Crystal record: SrCaPb2O6 (I-42m)

This crystal was modelled from SrCaSn2O6 (I-42m; itself made from SrTiO3 by substitution) by replacing Sn by Pb.

Method
The geometry is from PBEsol (VASP, 520 eV cutoff) under symmetry constraints. Single-point runs followed with the hybrid HSE06@PBE (GPAW). Values from the machine-learned potential SevenNet-l3i5 follow a separate relaxation.

Computing times, on virtual CPUs of a shared server
Method | k-points | One run
PBEsol (VASP) | 6×6×6 | not given
SCAN (VASP) | 6×6×6 | not given
HSE06@PBE (GPAW) | 3×3×3 | 3 min on 4 CPUs
SevenNet-l3i5 | n/a | under 1 s on 1 CPU
One run is the wall time to compute the 10-atom cell from scratch, at fixed geometry with those k-points, plus any analysis of its bands, orbitals and charges, which differs between methods.

A machine-learned potential finds that this structure, once disturbed, distorts and gains at least 54 meV per atom. Spin-orbit coupling is left out of the properties listed below, though the crystal holds Pb.

Structure
The crystal is tetragonal (I-42m). Its primitive cell in JSON:
{"lattice_angstrom": [[-2.897, 2.897, 4.2803], [2.897, -2.897, 4.2803], [2.897, 2.897, -4.2803]], "species": ["O", "O", "O", "O", "O", "O", "Ca", "Sr", "Pb", "Pb"], "fractional": [[0.5963, 0.5963, 0.6659], [0.0696, 0.4037, 0.0], [0.4037, 0.0696, 0.0], [0.9304, 0.9304, 0.3341], [0.5, 0.0, 0.5], [0.0, 0.5, 0.5], [0.0, 0.0, 0.0], [0.5, 0.5, 0.0], [0.75, 0.25, 0.5], [0.25, 0.75, 0.5]]}

Properties
Band gap (eV): PBEsol gives 0.22, HSE06@PBE gives 0.87
Formation energy (eV/atom): PBEsol gives −1.767, SevenNet-l3i5 gives −1.672
Volume per atom (Å³): PBEsol gives 14.37, SevenNet-l3i5 gives 14.96

The PBEsol gap is so narrow that the bands may be crossed or inverted.

Stability
At 0 K, SevenNet-l3i5 finds it unstable, with imaginary vibration at the zone centre (down to 170i cm⁻¹).